Relaxed structures: WBiO4

In WBiO4, every Bi atom was replaced by P, As or Sb. Each began in the structure of WBiO4, and the atoms and the lattice relaxed within its symmetry.

WBiO4 (I41/a), unstable to distortion according to a learned potential, relaxed in PBEsol (VASP):
{"group": "I4_1/a", "origin": 2, "cell": {"a": 5.331, "c": 11.434}, "sites": [["Bi", "4a", 0, 0.25, 0.125], ["O", "16f", 0.1674, 0.0059, 0.7091], ["W", "4b", 0, 0.25, 0.625]]}

WSbO4 (I41/a), held on the lattice of WBiO4, relaxed in PBEsol (VASP):
{"group": "I4_1/a", "origin": 2, "cell": {"a": 5.331, "c": 11.435}, "sites": [["O", "16f", 0.1673, 0.0031, 0.708], ["Sb", "4a", 0, 0.25, 0.125], ["W", "4b", 0, 0.25, 0.625]]}
